Relaxed structures: MoCr3O8

A uniaxial stress strained MoCr3O8 along [001]. Positive strain is tensile. Indices refer to the conventional cell of the ordered crystal (P2/m). The atoms and the rest of the lattice relaxed, so that the only stress is the imposed one.

MoCr3O8 (P2/m), -0.8% uniaxial strain along [001], spin-polarized, relaxed in PBEsol (VASP):
{"group": "P2/m", "cell": {"a": 4.536, "b": 2.882, "c": 8.951, "beta": 90.89}, "sites": [["Cr", "1d", 0.5, 0, 0], ["Cr", "2n", 0.0059, 0.5, 0.2347], ["Mo", "1g", 0.5, 0, 0.5], ["O", "2m", 0.1859, 0, 0.8571], ["O", "2m", 0.2077, 0, 0.3459], ["O", "2n", 0.2824, 0.5, 0.6066], ["O", "2n", 0.3149, 0.5, 0.0996]]}

MoCr3O8 (P2/m), -1.6% uniaxial strain along [001], spin-polarized, relaxed in PBEsol (VASP):
{"group": "P2/m", "cell": {"a": 4.558, "b": 2.885, "c": 8.879, "beta": 90.89}, "sites": [["Cr", "1d", 0.5, 0, 0], ["Cr", "2n", 0.006, 0.5, 0.2344], ["Mo", "1g", 0.5, 0, 0.5], ["O", "2m", 0.1835, 0, 0.8587], ["O", "2m", 0.205, 0, 0.3469], ["O", "2n", 0.2855, 0.5, 0.6082], ["O", "2n", 0.3175, 0.5, 0.101]]}

MoCr3O8 (P2/m), -2.4% uniaxial strain along [001], spin-polarized, relaxed in PBEsol (VASP):
{"group": "P2/m", "cell": {"a": 4.579, "b": 2.888, "c": 8.807, "beta": 90.88}, "sites": [["Cr", "1d", 0.5, 0, 0], ["Cr", "2n", 0.006, 0.5, 0.2342], ["Mo", "1g", 0.5, 0, 0.5], ["O", "2m", 0.1814, 0, 0.86], ["O", "2m", 0.2026, 0, 0.3478], ["O", "2n", 0.2882, 0.5, 0.6096], ["O", "2n", 0.3198, 0.5, 0.1022]]}

MoCr3O8 (P2/m), -2.4% uniaxial strain along [001], other dimensions held, spin-polarized, relaxed in PBEsol (VASP):
{"group": "P2/m", "cell": {"a": 4.514, "b": 2.879, "c": 8.807, "beta": 90.87}, "sites": [["Cr", "1d", 0.5, 0, 0], ["Cr", "2n", 0.0057, 0.5, 0.2342], ["Mo", "1g", 0.5, 0, 0.5], ["O", "2m", 0.1824, 0, 0.8598], ["O", "2m", 0.2029, 0, 0.3468], ["O", "2n", 0.2852, 0.5, 0.609], ["O", "2n", 0.3194, 0.5, 0.102]]}
